Relaxed structures: LiFeO2

In LiFeO2, one Fe atom in 8 was replaced by Mn, Co or Zn. All runs used one cell of 32 atoms, in which the atoms and the lattice relaxed.

Mn substituting for Fe in LiFeO2 (I41/amd), 1 in 8, spin-polarized, relaxed in PBEsol (VASP):
{"group": "I-42m", "cell": {"a": 5.649, "c": 16.323}, "sites": [["Fe", "2a", 0, 0, 0], ["Fe", "4d", 0, 0.5, 0.25], ["Fe", "8i", 0.2433, 0.2433, 0.1258], ["Li", "4c", 0, 0.5, 0], ["Li", "4e", 0, 0, 0.2511], ["Li", "8i", 0.2478, 0.2478, 0.3735], ["Mn", "2b", 0, 0, 0.5], ["O", "4e", 0, 0, 0.1243], ["O", "4e", 0, 0, 0.3831], ["O", "8h", 0, 0.5, 0.1308], ["O", "8i", 0.2423, 0.2423, 0.5057], ["O", "8i", 0.2494, 0.2494, 0.7449]]}

Co substituting for Fe in LiFeO2 (I41/amd), 1 in 8, spin-polarized, relaxed in PBEsol (VASP):
{"group": "I-42m", "cell": {"a": 5.626, "c": 16.326}, "sites": [["Co", "2b", 0, 0, 0.5], ["Fe", "2a", 0, 0, 0], ["Fe", "4d", 0, 0.5, 0.25], ["Fe", "8i", 0.2462, 0.2462, 0.1254], ["Li", "4c", 0, 0.5, 0], ["Li", "4e", 0, 0, 0.2499], ["Li", "8i", 0.2467, 0.2467, 0.3755], ["O", "4e", 0, 0, 0.1235], ["O", "4e", 0, 0, 0.383], ["O", "8h", 0, 0.5, 0.131], ["O", "8i", 0.242, 0.242, 0.5085], ["O", "8i", 0.2488, 0.2488, 0.7441]]}

Zn substituting for Fe in LiFeO2 (I41/amd), 1 in 8, spin-polarized, relaxed in PBEsol (VASP) (doubtful):
{"group": "I-42m", "cell": {"a": 5.647, "c": 16.34}, "sites": [["Fe", "2a", 0, 0, 0], ["Fe", "4d", 0, 0.5, 0.25], ["Fe", "8i", 0.249, 0.249, 0.1265], ["Li", "4c", 0, 0.5, 0], ["Li", "4e", 0, 0, 0.2528], ["Li", "8i", 0.2487, 0.2487, 0.376], ["O", "4e", 0, 0, 0.1181], ["O", "4e", 0, 0, 0.3774], ["O", "8h", 0, 0.5, 0.1319], ["O", "8i", 0.2378, 0.2378, 0.0095], ["O", "8i", 0.2495, 0.2495, 0.244], ["Zn", "2b", 0, 0, 0.5]]}
